Relaxed structures: Ca4AsS2Cl

In Ca4AsS2Cl, every S atom was replaced by Se or Te. Each began in the structure of Ca4AsS2Cl, and the atoms and the lattice relaxed within its symmetry.

Ca4AsS2Cl (I4/mmm), relaxed in r2SCAN+D3(BJ) (VASP):
{"group": "I4/mmm", "cell": {"a": 5.745, "c": 11.62}, "sites": [["As", "2a", 0, 0, 0], ["Ca", "4c", 0, 0.5, 0], ["Ca", "4e", 0, 0, 0.2414], ["Cl", "2b", 0, 0, 0.5], ["S", "4d", 0, 0.5, 0.25]]}

Ca4AsS2Cl (I4/mmm), relaxed in vdW-DF (SIESTA):
{"group": "I4/mmm", "cell": {"a": 5.873, "c": 11.924}, "sites": [["As", "2a", 0, 0, 0], ["Ca", "4c", 0, 0.5, 0], ["Ca", "4e", 0, 0, 0.2387], ["Cl", "2b", 0, 0, 0.5], ["S", "4d", 0, 0.5, 0.25]]}

Ca4AsSe2Cl (I4/mmm), relaxed in r2SCAN (VASP):
{"group": "I4/mmm", "cell": {"a": 5.899, "c": 12.027}, "sites": [["As", "2a", 0, 0, 0], ["Ca", "4c", 0, 0.5, 0], ["Ca", "4e", 0, 0, 0.2363], ["Cl", "2b", 0, 0, 0.5], ["Se", "4d", 0, 0.5, 0.25]]}

Ca4AsSe2Cl (I4/mmm), relaxed in r2SCAN+D3(BJ) (VASP):
{"group": "I4/mmm", "cell": {"a": 5.863, "c": 11.921}, "sites": [["As", "2a", 0, 0, 0], ["Ca", "4c", 0, 0.5, 0], ["Ca", "4e", 0, 0, 0.2375], ["Cl", "2b", 0, 0, 0.5], ["Se", "4d", 0, 0.5, 0.25]]}

Ca4AsSe2Cl (I4/mmm), relaxed in vdW-DF (SIESTA):
{"group": "I4/mmm", "cell": {"a": 6.002, "c": 12.274}, "sites": [["As", "2a", 0, 0, 0], ["Ca", "4c", 0, 0.5, 0], ["Ca", "4e", 0, 0, 0.2339], ["Cl", "2b", 0, 0, 0.5], ["Se", "4d", 0, 0.5, 0.25]]}

Ca4AsTe2Cl (I4/mmm), relaxed in PBEsol (VASP):
{"group": "I4/mmm", "cell": {"a": 6.059, "c": 12.573}, "sites": [["As", "2a", 0, 0, 0], ["Ca", "4c", 0, 0.5, 0], ["Ca", "4e", 0, 0, 0.2256], ["Cl", "2b", 0, 0, 0.5], ["Te", "4d", 0, 0.5, 0.25]]}

Ca4AsTe2Cl (I4/mmm), relaxed in r2SCAN+D3(BJ) (VASP):
{"group": "I4/mmm", "cell": {"a": 6.094, "c": 12.65}, "sites": [["As", "2a", 0, 0, 0], ["Ca", "4c", 0, 0.5, 0], ["Ca", "4e", 0, 0, 0.2248], ["Cl", "2b", 0, 0, 0.5], ["Te", "4d", 0, 0.5, 0.25]]}

Ca4AsTe2Cl (I4/mmm), relaxed in vdW-DF (SIESTA):
{"group": "I4/mmm", "cell": {"a": 6.23, "c": 13.016}, "sites": [["As", "2a", 0, 0, 0], ["Ca", "4c", 0, 0.5, 0], ["Ca", "4e", 0, 0, 0.2213], ["Cl", "2b", 0, 0, 0.5], ["Te", "4d", 0, 0.5, 0.25]]}

Ca4AsSe2Cl (I4/mmm), held on the lattice of Ca4AsS2Cl, relaxed in r2SCAN (VASP):
{"group": "I4/mmm", "cell": {"a": 5.78, "c": 11.714}, "sites": [["As", "2a", 0, 0, 0], ["Ca", "4c", 0, 0.5, 0], ["Ca", "4e", 0, 0, 0.2398], ["Cl", "2b", 0, 0, 0.5], ["Se", "4d", 0, 0.5, 0.25]]}

Ca4AsSe2Cl (I4/mmm), held on the lattice of Ca4AsS2Cl, relaxed in PBEsol (VASP):
{"group": "I4/mmm", "cell": {"a": 5.716, "c": 11.562}, "sites": [["As", "2a", 0, 0, 0], ["Ca", "4c", 0, 0.5, 0], ["Ca", "4e", 0, 0, 0.2413], ["Cl", "2b", 0, 0, 0.5], ["Se", "4d", 0, 0.5, 0.25]]}

Ca4AsSe2Cl (I4/mmm), held on the lattice of Ca4AsS2Cl, relaxed in r2SCAN+D3(BJ) (VASP):
{"group": "I4/mmm", "cell": {"a": 5.745, "c": 11.621}, "sites": [["As", "2a", 0, 0, 0], ["Ca", "4c", 0, 0.5, 0], ["Ca", "4e", 0, 0, 0.2408], ["Cl", "2b", 0, 0, 0.5], ["Se", "4d", 0, 0.5, 0.25]]}

Ca4AsSe2Cl (I4/mmm), held on the lattice of Ca4AsS2Cl, relaxed in vdW-DF (SIESTA):
{"group": "I4/mmm", "cell": {"a": 5.874, "c": 11.925}, "sites": [["As", "2a", 0, 0, 0], ["Ca", "4c", 0, 0.5, 0], ["Ca", "4e", 0, 0, 0.2377], ["Cl", "2b", 0, 0, 0.5], ["Se", "4d", 0, 0.5, 0.25]]}
